Relaxed structures: Mn4FePtNi4

Films of Mn4FePtNi4 with (110) faces were cut to different thicknesses. Each has the bulk's composition, and bare surfaces. Indices refer to the conventional cell of the ordered crystal (P4/m). The in-plane lattice was held at the bulk's, and all atoms relaxed.

Mn4FePtNi4 (P4/m), spin-polarized, relaxed in r2SCAN:
{"group": "P4/m", "cell": {"a": 6.719, "c": 2.824}, "sites": [["Fe", "1a", 0, 0, 0], ["Mn", "4j", 0.1776, 0.4088, 0], ["Ni", "4k", 0.1155, 0.7272, 0.5], ["Pt", "1d", 0.5, 0.5, 0.5]]}

The (110) surface of Mn4FePtNi4 (P4/m), 4.7 Å film, spin-polarized, relaxed in PBEsol:
10
Lattice="2.7685 0 0 0 9.3783 0 0 0 16.9211" pbc="T T F"
Mn 0 1.197 6.601
Ni 1.384 5.451 6.764
Mn 0 7.406 7.295
Ni 1.384 2.813 7.764
Pt 1.384 0 8.461
Fe 0 4.689 8.461
Ni 1.384 6.565 9.157
Mn 0 1.972 9.626
Ni 1.384 3.927 10.157
Mn 0 8.182 10.32

The (110) surface of Mn4FePtNi4 (P4/m), 4.7 Å film, spin-polarized, relaxed in r2SCAN:
10
Lattice="2.8236 0 0 0 9.5065 0 0 0 16.9211" pbc="T T F"
Mn 0 1.241 6.603
Ni 1.412 5.503 6.74
Mn 0 7.523 7.257
Ni 1.412 2.879 7.793
Pt 1.412 0 8.461
Fe 0 4.753 8.461
Ni 1.412 6.628 9.128
Mn 0 1.984 9.664
Ni 1.412 4.004 10.181
Mn 0 8.265 10.318

The (110) surface of Mn4FePtNi4 (P4/m), 9.4 Å film, spin-polarized, relaxed in PBEsol:
20
Lattice="2.7685 0 0 0 9.3783 0 0 0 21.6116" pbc="T T F"
Mn 0 1.24 6.603
Ni 1.384 5.402 6.859
Mn 0 7.371 7.265
Ni 1.384 2.929 7.703
Pt 1.384 9.322 8.389
Fe 0 4.723 8.593
Ni 1.384 6.642 9.23
Mn 0 1.944 9.45
Ni 1.384 3.797 10.386
Mn 0 8.345 10.44
Ni 1.384 0.892 11.225
Mn 0 5.723 11.172
Mn 0 2.745 12.162
Ni 1.384 7.425 12.381
Fe 0 9.344 13.018
Pt 1.384 4.745 13.223
Ni 1.384 1.76 13.909
Mn 0 6.696 14.346
Ni 1.384 8.665 14.753
Mn 0 3.449 15.008

The (110) surface of Mn4FePtNi4 (P4/m), 9.4 Å film, spin-polarized, relaxed in r2SCAN:
20
Lattice="2.8236 0 0 0 9.5065 0 0 0 21.6116" pbc="T T F"
Mn 0 1.195 6.512
Ni 1.412 5.445 6.778
Mn 0 7.447 7.249
Ni 1.412 2.882 7.691
Pt 1.412 9.431 8.347
Fe 0 4.702 8.46
Ni 1.412 6.597 9.217
Mn 0 1.916 9.464
Ni 1.412 3.893 10.314
Mn 0 8.442 10.391
Mn 0 5.818 11.221
Ni 1.412 0.86 11.298
Mn 0 2.837 12.148
Ni 1.412 7.662 12.395
Fe 0 0.052 13.151
Pt 1.412 4.828 13.265
Ni 1.412 1.871 13.921
Mn 0 6.813 14.363
Ni 1.412 8.815 14.834
Mn 0 3.559 15.099

The (110) surface of Mn4FePtNi4 (P4/m), 14.1 Å film, spin-polarized, relaxed in PBEsol:
30
Lattice="2.7685 0 0 0 9.3783 0 0 0 26.3022" pbc="T T F"
Mn 0 1.539 6.472
Ni 1.384 5.395 7.063
Mn 0 7.385 7.259
Ni 1.384 3 7.826
Pt 1.384 0.08 8.113
Fe 0 4.728 8.843
Ni 1.384 6.74 9.259
Mn 0 1.918 9.511
Mn 0 8.547 10.173
Ni 1.384 3.646 10.598
Mn 0 5.765 11.178
Ni 1.384 0.888 11.305
Ni 1.384 7.691 11.972
Mn 0 2.596 12.413
Fe 0 0 13.151
Pt 1.384 4.689 13.151
Mn 0 6.782 13.889
Ni 1.384 1.687 14.33
Ni 1.384 8.49 14.997
Mn 0 3.613 15.124
Ni 1.384 5.732 15.704
Mn 0 0.831 16.129
Mn 0 7.461 16.792
Ni 1.384 2.638 17.043
Fe 0 4.65 17.46
Pt 1.384 9.298 18.189
Ni 1.384 6.379 18.476
Mn 0 1.993 19.043
Ni 1.384 3.983 19.239
Mn 0 7.84 19.831

The (110) surface of Mn4FePtNi4 (P4/m), 14.1 Å film, spin-polarized, relaxed in r2SCAN:
30
Lattice="2.8236 0 0 0 9.5065 0 0 0 26.3022" pbc="T T F"
Mn 0 1.434 6.459
Ni 1.412 5.501 6.913
Mn 0 7.52 7.222
Ni 1.412 2.985 7.773
Pt 1.412 0.05 8.203
Fe 0 4.753 8.611
Ni 1.412 6.731 9.227
Mn 0 1.925 9.502
Mn 0 8.559 10.242
Ni 1.412 3.8 10.429
Mn 0 5.796 11.146
Ni 1.412 0.823 11.346
Ni 1.412 7.687 12.137
Mn 0 2.717 12.247
Fe 0 0 13.151
Pt 1.412 4.753 13.151
Mn 0 6.789 14.056
Ni 1.412 1.819 14.165
Ni 1.412 8.684 14.956
Mn 0 3.71 15.156
Ni 1.412 5.707 15.873
Mn 0 0.948 16.06
Mn 0 7.582 16.8
Ni 1.412 2.775 17.075
Fe 0 4.754 17.691
Pt 1.412 9.457 18.099
Ni 1.412 6.522 18.529
Mn 0 1.987 19.08
Ni 1.412 4.005 19.389
Mn 0 8.073 19.843

The (110) surface of Mn4FePtNi4 (P4/m), 18.8 Å film, spin-polarized, relaxed in PBEsol:
40
Lattice="2.7685 0 0 0 9.3783 0 0 0 30.9927" pbc="T T F"
Mn 0 1.533 6.505
Ni 1.384 5.376 6.986
Mn 0 7.378 7.189
Ni 1.384 2.955 7.891
Pt 1.384 0.041 8.116
Fe 0 4.741 8.755
Ni 1.384 6.789 9.187
Mn 0 1.846 9.582
Mn 0 8.566 10.239
Ni 1.384 3.671 10.519
Mn 0 5.803 11.048
Ni 1.384 0.879 11.49
Ni 1.384 7.618 12.035
Mn 0 2.7 12.362
Pt 1.384 4.858 13.023
Fe 0 9.26 13.279
Mn 0 6.803 14.055
Ni 1.384 1.661 14.19
Mn 0 3.673 14.913
Ni 1.384 8.505 15.243
Ni 1.384 5.563 15.75
Mn 0 1.016 16.08
Ni 1.384 3.028 16.803
Mn 0 7.264 16.938
Fe 0 4.808 17.714
Pt 1.384 9.21 17.97
Mn 0 1.989 18.631
Ni 1.384 6.45 18.958
Ni 1.384 3.81 19.503
Mn 0 8.264 19.944
Ni 1.384 1.018 20.474
Mn 0 5.501 20.754
Mn 0 2.843 21.411
Ni 1.384 7.279 21.805
Fe 0 9.326 22.237
Pt 1.384 4.648 22.876
Ni 1.384 1.734 23.101
Mn 0 6.689 23.803
Ni 1.384 8.692 24.006
Mn 0 3.156 24.487

The (110) surface of Mn4FePtNi4 (P4/m), 18.8 Å film, spin-polarized, relaxed in r2SCAN:
40
Lattice="2.8236 0 0 0 9.5065 0 0 0 30.9927" pbc="T T F"
Mn 0 1.258 6.488
Ni 1.412 5.49 6.713
Mn 0 7.496 7.166
Ni 1.412 2.908 7.695
Pt 1.412 9.471 8.298
Fe 0 4.738 8.403
Ni 1.412 6.641 9.12
Mn 0 1.926 9.474
Ni 1.412 3.963 10.259
Mn 0 8.438 10.312
Mn 0 5.849 11.122
Ni 1.412 0.754 11.303
Mn 0 2.776 12.05
Ni 1.412 7.656 12.344
Pt 1.412 4.763 13.103
Fe 0 9.49 13.137
Ni 1.412 1.834 13.891
Mn 0 6.725 14.2
Ni 1.412 8.745 14.988
Mn 0 3.663 15.071
Mn 0 1.09 15.922
Ni 1.412 5.515 16.005
Mn 0 7.535 16.793
Ni 1.412 2.919 17.102
Fe 0 4.77 17.855
Pt 1.412 9.497 17.89
Ni 1.412 6.604 18.649
Mn 0 1.977 18.943
Ni 1.412 3.999 19.69
Mn 0 8.41 19.871
Ni 1.412 0.791 20.734
Mn 0 5.822 20.681
Mn 0 2.827 21.519
Ni 1.412 7.619 21.873
Fe 0 0.016 22.59
Pt 1.412 4.789 22.695
Ni 1.412 1.845 23.298
Mn 0 6.764 23.827
Ni 1.412 8.77 24.28
Mn 0 3.495 24.504
